Relaxed structures: Ca4IrCu

One point defect at a time was put into Ca4IrCu: Cu vacancy; Ca-on-Cu antisite. The perfect cell has 24 atoms. Its lattice was held, and the atoms relaxed.

Ca4IrCu (C2/c), relaxed in r2SCAN+SOC:
{"group": "C2/c", "cell": {"a": 9.242, "b": 13.514, "c": 6.383, "beta": 122.83}, "sites": [["Ca", "8f", 0.1202, 0.1713, 0.0914], ["Ca", "8f", 0.2065, 0.4388, 0.274], ["Cu", "4e", 0, 0.3621, 0.75], ["Ir", "4e", 0, 0.0012, 0.25]]}

A neutral Cu vacancy in Ca4IrCu (C2/c), 24-atom cell, relaxed in r2SCAN:
23
Lattice="-1.1415 -6.7442 -5.372 -1.1415 6.7442 -5.372 9.2391 0 -0.0163" pbc="T T T"
Ca -0.406 -0.908 -9.533
Ir 6.087 0.011 -9.415
Ca 3.34 -0.908 -9.281
Ca 4.463 2.314 -8.563
Ca 6.012 -2.337 -7.557
Ca 7.138 0.798 -6.848
Cu -0.249 -1.851 -6.715
Ir 4.327 -0.001 -6.75
Cu 4.324 4.893 -6.728
Ca 1.556 0.855 -6.602
Ca 2.68 -2.25 -5.901
Ca 7.303 4.407 -5.901
Ca -0.388 -4.43 -4.879
Ca 4.265 2.31 -4.901
Ca 5.393 -0.805 -4.159
Ir 2.609 0.024 -4.035
Cu 7.228 1.866 -4.043
Ca -0.176 -0.805 -3.911
Ca 0.953 2.31 -3.169
Ca 2.537 -2.25 -2.17
Ca 3.661 0.855 -1.468
Ir 0.89 -0.001 -1.32
Ca 7.319 0.798 -1.238

A neutral Cu vacancy in Ca4IrCu (C2/c), 24-atom cell, relaxed in PBEsol:
23
Lattice="-1.1623 -6.6787 -5.3073 -1.1623 6.6787 -5.3073 9.1075 0 0.0475" pbc="T T T"
Ca -0.45 -0.902 -9.419
Ir 5.935 0.007 -9.246
Ca 3.213 -0.902 -9.121
Ca 4.337 2.3 -8.413
Ca 5.882 -2.319 -7.417
Ca 7.003 0.796 -6.715
Cu -0.287 -1.824 -6.629
Ir 4.222 0.001 -6.626
Cu 4.212 4.855 -6.603
Ca 1.477 0.85 -6.495
Ca 2.599 -2.238 -5.797
Ca 7.15 4.359 -5.768
Ca -0.412 -4.379 -4.82
Ca 4.175 2.293 -4.807
Ca 5.302 -0.805 -4.075
Ir 2.544 0.019 -3.963
Ca -0.215 -0.805 -3.851
Cu 7.097 1.84 -3.939
Ca 0.912 2.293 -3.118
Ca 2.488 -2.238 -2.128
Ca 3.61 0.85 -1.43
Ir 0.865 0.001 -1.299
Ca 7.192 0.796 -1.162

A neutral Cu vacancy in Ca4IrCu (C2/c), 24-atom cell, relaxed in r2SCAN+SOC:
23
Lattice="-1.1561 -6.757 -5.3644 -1.1561 6.757 -5.3644 9.2422 0 0.0081" pbc="T T T"
Ca -0.43 -0.911 -9.518
Ir 6.064 0.01 -9.381
Ca 3.315 -0.911 -9.251
Ca 4.444 2.318 -8.531
Ca 5.997 -2.339 -7.525
Ca 7.124 0.801 -6.817
Cu -0.262 -1.853 -6.705
Ir 4.314 -0.001 -6.725
Cu 4.303 4.904 -6.7
Ca 1.54 0.857 -6.585
Ca 2.667 -2.255 -5.881
Ca 7.286 4.418 -5.872
Ca -0.402 -4.439 -4.873
Ca 4.254 2.312 -4.877
Ca 5.385 -0.808 -4.137
Ir 2.599 0.024 -4.02
Cu 7.22 1.869 -4.016
Ca -0.187 -0.808 -3.904
Ca 0.944 2.312 -3.163
Ca 2.531 -2.255 -2.16
Ca 3.657 0.857 -1.455
Ir 0.884 -0.001 -1.316
Ca 7.315 0.801 -1.215

A neutral Ca-on-Cu antisite in Ca4IrCu (C2/c), 24-atom cell, relaxed in r2SCAN:
24
Lattice="-1.1415 -6.7442 -5.372 -1.1415 6.7442 -5.372 9.2391 0 -0.0163" pbc="T T T"
Ca -0.405 -0.875 -9.384
Ca 3.339 -0.875 -9.43
Ir 6.087 -0.063 -9.415
Ca 4.702 2.311 -8.442
Ca 5.85 -2.443 -7.596
Ir 4.302 0.004 -6.828
Ca 7.169 0.685 -6.819
Cu 4.595 4.855 -6.842
Cu -0.52 -1.89 -6.601
Ca 2.436 -2.032 -6.256
Ca 1.473 1.002 -6.325
Ca 7.465 4.302 -5.863
Ca -0.626 -4.434 -5
Ca 4.317 2.283 -4.956
Ca 5.326 -1.009 -4.304
Ca 2.609 -4.494 -4.035
Ir 2.609 -0.019 -4.035
Cu 7.228 1.76 -4.043
Ca -0.109 -1.009 -3.767
Ca 0.9 2.283 -3.114
Ca 2.781 -2.032 -1.814
Ca 3.744 1.002 -1.745
Ca 7.288 0.685 -1.268
Ir 0.915 0.004 -1.242

A neutral Ca-on-Cu antisite in Ca4IrCu (C2/c), 24-atom cell, relaxed in PBEsol:
24
Lattice="-1.1623 -6.6787 -5.3073 -1.1623 6.6787 -5.3073 9.1075 0 0.0475" pbc="T T T"
Ca -0.453 -0.883 -9.284
Ca 3.216 -0.883 -9.256
Ir 5.935 -0.058 -9.246
Ca 4.559 2.305 -8.295
Ca 5.729 -2.412 -7.454
Ir 4.187 0.009 -6.694
Ca 7.025 0.71 -6.698
Cu 4.482 4.836 -6.715
Cu -0.557 -1.843 -6.517
Ca 1.394 0.968 -6.232
Ca 2.369 -2.048 -6.118
Ca 7.303 4.266 -5.731
Ca -0.634 -4.373 -4.937
Ca 4.219 2.273 -4.856
Ca 5.249 -0.987 -4.215
Ca 2.544 -4.523 -3.963
Ir 2.544 -0.02 -3.963
Cu 7.097 1.738 -3.939
Ca -0.162 -0.987 -3.71
Ca 0.869 2.273 -3.07
Ca 2.719 -2.048 -1.807
Ca 3.693 0.968 -1.694
Ir 0.901 0.009 -1.232
Ca 7.17 0.71 -1.179

A neutral Ca-on-Cu antisite in Ca4IrCu (C2/c), 24-atom cell, relaxed in r2SCAN+SOC:
24
Lattice="-1.1561 -6.757 -5.3644 -1.1561 6.757 -5.3644 9.2422 0 0.0081" pbc="T T T"
Ca -0.429 -0.887 -9.368
Ca 3.315 -0.887 -9.402
Ir 6.064 -0.063 -9.381
Ca 4.676 2.317 -8.421
Ca 5.831 -2.447 -7.564
Ir 4.286 0.006 -6.811
Ca 7.155 0.693 -6.791
Cu 4.587 4.863 -6.822
Cu -0.545 -1.894 -6.583
Ca 1.455 1.004 -6.306
Ca 2.419 -2.036 -6.225
Ca 7.452 4.31 -5.833
Ca -0.634 -4.44 -4.984
Ca 4.305 2.287 -4.94
Ca 5.32 -1.006 -4.287
Ca 2.599 -4.521 -4.02
Ir 2.599 -0.016 -4.02
Cu 7.22 1.767 -4.016
Ca -0.122 -1.006 -3.754
Ca 0.892 2.287 -3.101
Ca 2.778 -2.036 -1.815
Ca 3.743 1.004 -1.734
Ir 0.912 0.006 -1.23
Ca 7.285 0.693 -1.241
